Relaxed structures: Sn3SiO8

In Sn3SiO8, every Sn atom was replaced by Zr or Hf. Each began in the structure of Sn3SiO8, and the atoms and the lattice relaxed within its symmetry.

Sn3SiO8 (P2/m), unstable to distortion according to a learned potential, relaxed in PBEsol (VASP):
{"group": "P2/m", "cell": {"a": 4.606, "b": 3.099, "c": 9.315, "beta": 91.06}, "sites": [["O", "2m", 0.2707, 0, 0.6331], ["O", "2m", 0.3114, 0, 0.1637], ["O", "2n", 0.1778, 0.5, 0.4163], ["O", "2n", 0.1967, 0.5, 0.8976], ["Si", "1c", 0, 0, 0.5], ["Sn", "1a", 0, 0, 0], ["Sn", "2n", 0.4932, 0.5, 0.7322]]}

Zr3SiO8 (P2/m), unstable to distortion according to a learned potential, relaxed in PBEsol (VASP):
{"group": "P2/m", "cell": {"a": 4.673, "b": 3.141, "c": 9.424, "beta": 91.49}, "sites": [["O", "2m", 0.2624, 0, 0.6312], ["O", "2m", 0.3125, 0, 0.1666], ["O", "2n", 0.181, 0.5, 0.4153], ["O", "2n", 0.2005, 0.5, 0.8997], ["Si", "1c", 0, 0, 0.5], ["Zr", "1a", 0, 0, 0], ["Zr", "2n", 0.4935, 0.5, 0.7304]]}

Hf3SiO8 (P2/m), unstable to distortion according to a learned potential, relaxed in PBEsol (VASP):
{"group": "P2/m", "cell": {"a": 4.641, "b": 3.104, "c": 9.349, "beta": 91.38}, "sites": [["Hf", "1a", 0, 0, 0], ["Hf", "2n", 0.4937, 0.5, 0.732], ["O", "2m", 0.2673, 0, 0.632], ["O", "2m", 0.3103, 0, 0.1651], ["O", "2n", 0.1805, 0.5, 0.414], ["O", "2n", 0.2012, 0.5, 0.8994], ["Si", "1c", 0, 0, 0.5]]}

Zr3SiO8 (P2/m), held on the lattice of Sn3SiO8, relaxed in PBEsol (VASP):
{"group": "P2/m", "cell": {"a": 4.607, "b": 3.1, "c": 9.313, "beta": 91.06}, "sites": [["O", "2m", 0.257, 0, 0.6341], ["O", "2m", 0.3032, 0, 0.169], ["O", "2n", 0.1844, 0.5, 0.4179], ["O", "2n", 0.2102, 0.5, 0.9027], ["Si", "1c", 0, 0, 0.5], ["Zr", "1a", 0, 0, 0], ["Zr", "2n", 0.4931, 0.5, 0.7304]]}
